Computed properties of CuAg6Pd5Sn4 (Fmm2)

This crystal was built from Cu3Sn (Pmmn) by making a 1 + 1 superlattice of Cu and Ag (100) planes, then replacing 83.3% of the Cu by Pd in an ordered pattern.

We optimised the atoms and lattice with plane-wave r2SCAN in our DFT code, keeping the symmetry. We then ran the hybrid HSE06 (our DFT code) on the result. For comparison we relaxed it with PBEsol (our DFT code) and the machine-learned potential SevenNet-0.

Computing times, on virtual CPUs of a shared AMD EPYC server
Method | k-points | One run
r2SCAN (our DFT code) | 6×6×6 | 3.2 min on 4 CPUs
r2SCAN (VASP) | 6×6×6 | not given
PBEsol (our DFT code) | 6×6×6 | 3.2 min on 2 CPUs
r2SCAN+rVV10 (our DFT code) | 6×6×6 | 2 min on 2 CPUs
HSE06 (our DFT code) | 6×6×6 | 5.8 min on 16 CPUs
SevenNet-0 | n/a | under 1 s on 1 CPU
One run is the wall time to compute the 16-atom cell from scratch, at fixed geometry with those k-points, plus any analysis of its bands, orbitals and charges, which differs between methods.

HSE06 tends to make a metal's bands too wide and its moments too large, so a GGA is often nearer to measurement. The density of states is a broadened average over interpolated bands, and can be 20% or more from the value at the Fermi level itself.

{"space_group": "Fmm2 (No. 42)", "abc_angstrom": [9.35, 11.869, 9.858], "angles": [90, 90, 90], "sites": [["Ag", "8b", 0.25, 0.25, 0.4077], ["Pd", "4a", 0, 0, 0.0832], ["Cu", "4a", 0, 0, 0.591], ["Ag", "16e", 0.2506, 0.1226, 0.1613], ["Pd", "8c", 0, 0.1211, 0.3543], ["Pd", "8c", 0, 0.3768, 0.3267], ["Sn", "8d", 0.2545, 0, 0.409], ["Sn", "8c", 0, 0.2449, 0.0927]]}

At 0 K, SevenNet-0 finds no imaginary vibration in a supercell of 64 atoms. Its r2SCAN energy of mixing from Cu3Ag3Sn2 and Ag3Pd3Sn2 in the Pmm2 structure is −13 meV/atom.

Formation energy (eV/atom): r2SCAN gives −0.183, PBEsol gives −0.235, SevenNet-0 gives −0.231
Volume per atom (Å³): r2SCAN gives 17.09, PBEsol gives 16.63, SevenNet-0 gives 17.57
Bulk modulus (GPa): SevenNet-0 gives 101
Density of states within 0.4 eV of E_F (states/eV per atom): r2SCAN gives 0.35, HSE06 gives 0.29, PBEsol gives 0.37

It has no band gap in r2SCAN. It has none in HSE06 either.